Relaxed structures: HfGa

Films of HfGa with (11-20) faces were cut to different thicknesses. Each has the bulk's composition, and bare surfaces. The in-plane lattice was held at the bulk's, and all atoms relaxed.

The (11-20) surface of HfGa (P-6m2), 6.2 Å film, relaxed in PBE (VASP):
8
Lattice="4.6202 0 0 0 5.4168 0 0 0 17.6844" pbc="T T F"
Hf 2.31 1.057 6.627
Ga 0 2.584 6.882
Ga 0 5.352 7.914
Hf 2.31 3.646 8.164
Hf 2.31 0.938 9.52
Ga 0 2.644 9.77
Ga 0 5.292 10.802
Hf 2.31 3.765 11.058

The (11-20) surface of HfGa (P-6m2), 7.8 Å film, relaxed in PBE (VASP):
10
Lattice="4.6202 0 0 0 5.4168 0 0 0 19.2459" pbc="T T F"
Hf 2.31 1.016 6.64
Ga 0 2.597 6.814
Ga 0 5.367 8.035
Hf 2.31 3.617 8.125
Hf 2.31 0.963 9.623
Ga 0 2.734 9.623
Hf 2.31 3.617 11.12
Ga 0 5.367 11.211
Ga 0 2.597 12.432
Hf 2.31 1.016 12.606

The (11-20) surface of HfGa (P-6m2), 9.4 Å film, relaxed in PBE (VASP):
12
Lattice="4.6202 0 0 0 5.4168 0 0 0 20.8073" pbc="T T F"
Hf 2.31 1.038 6.577
Ga 0 2.572 6.903
Ga 0 5.337 7.926
Hf 2.31 3.616 8.166
Hf 2.31 0.974 9.522
Ga 0 2.712 9.846
Ga 0 0.004 10.961
Hf 2.31 3.683 11.286
Hf 2.31 0.907 12.641
Ga 0 2.629 12.882
Ga 0 5.281 13.904
Hf 2.31 3.746 14.23

The (11-20) surface of HfGa (P-6m2), 10.9 Å film, relaxed in PBE (VASP):
14
Lattice="4.6202 0 0 0 5.4168 0 0 0 22.3688" pbc="T T F"
Hf 2.31 0.979 6.618
Ga 0 2.532 6.849
Ga 0 5.324 8.024
Hf 2.31 3.596 8.118
Hf 2.31 0.947 9.56
Ga 0 2.748 9.727
Ga 0 0.125 11.184
Hf 2.31 3.736 11.184
Ga 0 2.748 12.642
Hf 2.31 0.947 12.808
Hf 2.31 3.596 14.25
Ga 0 5.324 14.345
Ga 0 2.532 15.519
Hf 2.31 0.979 15.75
